Relaxed structures from a DFT study of Ba on C's site in C (Fd-3m)

They can include metastable forms and reference structures, such as a clean host or a free molecule. Learned potentials proposed many of the starting structures, and made any amorphous part.

A periodic cell (BaC127, charge +2, atomic moments summing to 1.4 μB), relaxed in r2SCAN:
128
Lattice="7.1195 -7.1195 0 7.1195 0 7.1195 0 -7.1195 7.1195" pbc="T T T"
C 4.855 -3.963 1.34
C 3.154 -2.264 1.335
C 1.647 -0.748 1.637
C 6.369 -5.45 1.667
C 3.983 -4.889 2.229
C 2.228 -3.134 2.227
C 7.586 -8.509 2.277
C 5.731 -6.647 2.284
C 6.684 -7.555 3.129
C 8.448 -5.789 3.13
C 3.113 -4.007 3.111
C 4.895 -2.222 3.109
C 3.153 -0.449 3.15
C 4.855 -5.778 3.155
C 6.672 -3.96 3.157
C 1.339 -2.264 3.151
C 7.56 -10.234 4.003
C 5.784 -8.455 4.006
C 9.348 -8.46 4.021
C 4.004 -6.678 4.003
C 7.564 -6.673 4.017
C 2.229 -4.89 3.983
C 5.778 -4.887 4.025
C 4.003 -3.116 4.002
C 6.672 -2.272 4.846
C 4.855 -0.453 4.85
C 6.678 -9.342 4.895
C 4.899 -7.563 4.895
C 8.457 -7.564 4.902
C 3.154 -5.782 4.854
C 6.675 -5.783 4.902
C 10.236 -5.786 4.895
C 1.34 -3.966 4.853
C 4.896 -4.008 4.895
C 8.456 -4.007 4.895
C 3.114 -2.224 4.893
C 7.587 -11.958 5.728
C 2.279 -6.656 5.73
C 5.784 -10.231 5.782
C 9.348 -10.215 5.777
C 4.008 -8.456 5.782
C 7.564 -8.451 5.786
C 11.103 -8.462 5.776
C 5.787 -6.675 5.786
C 9.343 -6.673 5.785
C 4.022 -4.89 5.777
C 7.566 -4.897 5.785
C 5.777 -3.138 5.774
C 6.361 -0.788 6.333
C 1.651 -5.477 6.369
C 6.685 -11.107 6.682
C 4.899 -9.342 6.674
C 8.457 -9.336 6.673
C 3.132 -7.558 6.679
C 6.677 -7.563 6.674
C 10.228 -7.566 6.671
C 4.904 -5.784 6.672
C 8.455 -5.785 6.673
C 12.006 -5.795 6.683
C 3.154 -3.967 6.669
C 6.675 -4.014 6.67
C 10.236 -4.008 6.674
C 4.854 -2.269 6.665
C 8.448 -2.243 6.677
C 9.399 -11.96 7.544
C 12.848 -8.517 7.535
Ba 7.504 -13.791 7.551
C 5.73 -11.952 7.591
C 4.004 -10.234 7.56
C 7.565 -10.219 7.564
C 11.123 -10.235 7.564
C 2.279 -8.508 7.581
C 5.787 -8.451 7.562
C 9.343 -8.452 7.564
C 4.018 -6.675 7.562
C 7.565 -6.674 7.563
C 11.113 -6.675 7.562
C 5.787 -4.898 7.563
C 9.342 -4.898 7.561
C 7.564 -3.13 7.561
C 8.449 -11.106 8.448
C 12.006 -7.555 8.442
C 3.131 -5.792 8.445
C 6.684 -2.242 8.443
C 6.675 -9.335 8.454
C 10.236 -9.342 8.451
C 4.904 -7.565 8.453
C 8.455 -7.564 8.451
C 6.677 -5.786 8.451
C 10.228 -5.784 8.453
C 4.898 -4.008 8.451
C 8.457 -4.014 8.452
C 11.127 -12.014 9.343
C 9.348 -10.23 9.344
C 12.902 -10.238 9.343
C 4.021 -8.46 9.346
C 7.566 -8.452 9.339
C 11.125 -8.456 9.343
C 5.787 -6.674 9.339
C 9.342 -6.676 9.339
C 7.564 -4.898 9.339
C 9.397 -13.812 9.395
C 7.546 -11.947 9.41
C 5.777 -10.212 9.35
C 10.237 -11.125 10.232
C 8.456 -9.342 10.23
C 12.019 -9.343 10.232
C 6.674 -7.567 10.223
C 10.236 -7.563 10.229
C 4.898 -5.787 10.23
C 8.457 -5.785 10.223
C 6.678 -4.008 10.23
C 11.123 -13.792 11.121
C 9.347 -12.013 11.126
C 12.903 -12.014 11.12
C 7.567 -10.235 11.121
C 11.125 -10.235 11.122
C 5.778 -8.464 11.1
C 9.348 -8.457 11.118
C 7.564 -6.677 11.107
C 12.019 -11.125 12.013
C 10.237 -9.344 12.013
C 8.448 -7.56 11.995
C 6.686 -5.794 11.996
C 12.85 -13.822 12.841
C 7.545 -8.523 12.835
C 11.126 -12.014 12.901
C 9.348 -10.239 12.9

A periodic cell (BaC127, charge -1, atomic moments summing to 0.7 μB), relaxed in r2SCAN:
128
Lattice="7.1195 -7.1195 0 7.1195 0 7.1195 0 -7.1195 7.1195" pbc="T T T"
C 4.867 -3.973 1.331
C 3.147 -2.251 1.332
C 6.44 -5.48 1.637
C 1.635 -0.676 1.624
C 3.991 -4.888 2.229
C 2.229 -3.125 2.228
C 7.614 -8.483 2.272
C 5.751 -6.625 2.275
C 6.692 -7.546 3.122
C 4.867 -5.786 3.145
C 8.461 -5.778 3.13
C 3.113 -4.006 3.111
C 1.334 -2.249 3.143
C 4.895 -2.224 3.103
C 6.689 -3.965 3.153
C 3.153 -0.427 3.151
C 7.567 -10.231 4.007
C 9.349 -8.454 4.019
C 5.792 -8.445 4.005
C 4.005 -6.668 4.006
C 7.57 -6.666 4.013
C 2.229 -4.889 3.992
C 5.781 -4.888 4.019
C 4.001 -3.116 4.001
C 6.666 -2.276 4.841
C 4.84 -0.45 4.839
C 6.679 -9.34 4.897
C 4.899 -7.559 4.897
C 8.458 -7.56 4.901
C 3.146 -5.786 4.867
C 6.678 -5.779 4.901
C 10.239 -5.78 4.899
C 1.334 -3.975 4.868
C 4.895 -4.014 4.894
C 8.457 -3.999 4.9
C 3.104 -2.224 4.893
C 7.613 -11.966 5.754
C 5.791 -10.231 5.792
C 9.349 -10.218 5.783
C 11.09 -8.468 5.769
C 4.006 -8.445 5.792
C 7.566 -8.448 5.788
C 5.788 -6.67 5.788
C 9.343 -6.67 5.788
C 2.274 -6.625 5.755
C 4.019 -4.888 5.782
C 7.565 -4.893 5.788
C 5.767 -3.145 5.769
C 6.305 -0.818 6.301
C 1.636 -5.491 6.444
C 6.691 -11.115 6.691
C 4.899 -9.34 6.679
C 8.458 -9.336 6.677
C 6.678 -7.56 6.677
C 10.227 -7.565 6.671
C 3.125 -7.549 6.689
C 4.903 -5.78 6.677
C 8.457 -5.781 6.676
C 12.014 -5.802 6.683
C 3.153 -3.966 6.69
C 6.673 -4.009 6.671
C 10.237 -4.001 6.679
C 4.84 -2.278 6.668
C 8.439 -2.224 6.682
Ba 7.444 -13.889 7.466
C 12.822 -8.533 7.503
C 5.751 -11.963 7.611
C 9.406 -11.952 7.55
C 4.006 -10.232 7.57
C 7.57 -10.224 7.571
C 11.12 -10.235 7.564
C 2.274 -8.484 7.612
C 5.788 -8.449 7.567
C 9.343 -8.449 7.566
C 4.014 -6.667 7.571
C 7.566 -6.671 7.566
C 11.118 -6.674 7.562
C 5.787 -4.893 7.566
C 9.344 -4.893 7.566
C 7.562 -3.118 7.562
C 12.014 -7.554 8.435
C 6.684 -2.225 8.436
C 8.46 -11.106 8.46
C 6.678 -9.336 8.458
C 10.239 -9.337 8.456
C 4.903 -7.561 8.457
C 8.457 -7.561 8.456
C 3.135 -5.777 8.46
C 6.677 -5.781 8.456
C 10.232 -5.782 8.455
C 4.901 -3.999 8.456
C 8.457 -4.006 8.455
C 11.134 -12.007 9.349
C 5.781 -10.218 9.35
C 12.91 -10.226 9.342
C 4.018 -8.455 9.349
C 7.565 -8.45 9.344
C 11.129 -8.446 9.343
C 5.787 -6.671 9.344
C 9.344 -6.671 9.344
C 7.566 -4.893 9.344
C 9.405 -13.809 9.404
C 7.55 -11.951 9.406
C 9.348 -10.222 9.35
C 10.241 -11.116 10.24
C 8.457 -9.337 10.238
C 12.023 -9.335 10.234
C 6.673 -7.566 10.228
C 10.237 -7.559 10.236
C 4.901 -5.78 10.238
C 8.456 -5.782 10.231
C 6.68 -4.001 10.236
C 11.119 -13.791 11.122
C 9.348 -12.007 11.134
C 12.911 -12.014 11.131
C 7.56 -10.235 11.122
C 11.129 -10.226 11.13
C 5.767 -8.468 11.092
C 9.342 -8.446 11.131
C 7.562 -6.675 11.118
C 12.023 -11.122 12.022
C 10.236 -9.335 12.021
C 8.438 -7.555 12.014
C 6.683 -5.802 12.012
C 12.822 -13.855 12.823
C 7.506 -8.529 12.827
C 11.129 -12.013 12.911
C 9.342 -10.226 12.91
